Relaxed structures: PtSb2

In PtSb2, every Pt atom was replaced by Ni or Pd. Each began in the structure of PtSb2, and the atoms and the lattice relaxed within its symmetry.

PtSb2 (Fm-3m), relaxed in optB88-vdW (VASP):
{"group": "Fm-3m", "cell": {"a": 6.657}, "sites": [["Pt", "4a", 0, 0, 0], ["Sb", "8c", 0.25, 0.25, 0.25]]}

PtSb2 (Fm-3m), relaxed in HSEsol (our DFT code):
{"group": "Fm-3m", "cell": {"a": 6.523}, "sites": [["Pt", "4a", 0, 0, 0], ["Sb", "8c", 0.25, 0.25, 0.25]]}

NiSb2 (Fm-3m), relaxed in PBEsol (our DFT code):
{"group": "Fm-3m", "cell": {"a": 6.315}, "sites": [["Ni", "4a", 0, 0, 0], ["Sb", "8c", 0.25, 0.25, 0.25]]}

NiSb2 (Fm-3m), relaxed in optB88-vdW (VASP):
{"group": "Fm-3m", "cell": {"a": 6.43}, "sites": [["Ni", "4a", 0, 0, 0], ["Sb", "8c", 0.25, 0.25, 0.25]]}

NiSb2 (Fm-3m), relaxed in HSEsol (our DFT code):
{"group": "Fm-3m", "cell": {"a": 6.277}, "sites": [["Ni", "4a", 0, 0, 0], ["Sb", "8c", 0.25, 0.25, 0.25]]}

NiSb2 (Fm-3m), relaxed in HSE06 (our DFT code):
{"group": "Fm-3m", "cell": {"a": 6.339}, "sites": [["Ni", "4a", 0, 0, 0], ["Sb", "8c", 0.25, 0.25, 0.25]]}

PdSb2 (Fm-3m), relaxed in r2SCAN (our DFT code):
{"group": "Fm-3m", "cell": {"a": 6.592}, "sites": [["Pd", "4a", 0, 0, 0], ["Sb", "8c", 0.25, 0.25, 0.25]]}

PdSb2 (Fm-3m), relaxed in PBEsol (our DFT code):
{"group": "Fm-3m", "cell": {"a": 6.534}, "sites": [["Pd", "4a", 0, 0, 0], ["Sb", "8c", 0.25, 0.25, 0.25]]}

PdSb2 (Fm-3m), relaxed in optB88-vdW (VASP):
{"group": "Fm-3m", "cell": {"a": 6.644}, "sites": [["Pd", "4a", 0, 0, 0], ["Sb", "8c", 0.25, 0.25, 0.25]]}

PdSb2 (Fm-3m), relaxed in HSEsol (our DFT code):
{"group": "Fm-3m", "cell": {"a": 6.511}, "sites": [["Pd", "4a", 0, 0, 0], ["Sb", "8c", 0.25, 0.25, 0.25]]}

PdSb2 (Fm-3m), relaxed in HSE06 (our DFT code):
{"group": "Fm-3m", "cell": {"a": 6.57}, "sites": [["Pd", "4a", 0, 0, 0], ["Sb", "8c", 0.25, 0.25, 0.25]]}

NiSb2 (Fm-3m), held on the lattice of PtSb2, spin-polarized, relaxed in r2SCAN (our DFT code):
{"group": "Fm-3m", "cell": {"a": 6.598}, "sites": [["Ni", "4a", 0, 0, 0], ["Sb", "8c", 0.25, 0.25, 0.25]]}

NiSb2 (Fm-3m), held on the lattice of PtSb2, spin-polarized, relaxed in PBEsol (our DFT code):
{"group": "Fm-3m", "cell": {"a": 6.551}, "sites": [["Ni", "4a", 0, 0, 0], ["Sb", "8c", 0.25, 0.25, 0.25]]}

NiSb2 (Fm-3m), held on the lattice of PtSb2, spin-polarized, relaxed in optB88-vdW (VASP):
{"group": "Fm-3m", "cell": {"a": 6.657}, "sites": [["Ni", "4a", 0, 0, 0], ["Sb", "8c", 0.25, 0.25, 0.25]]}
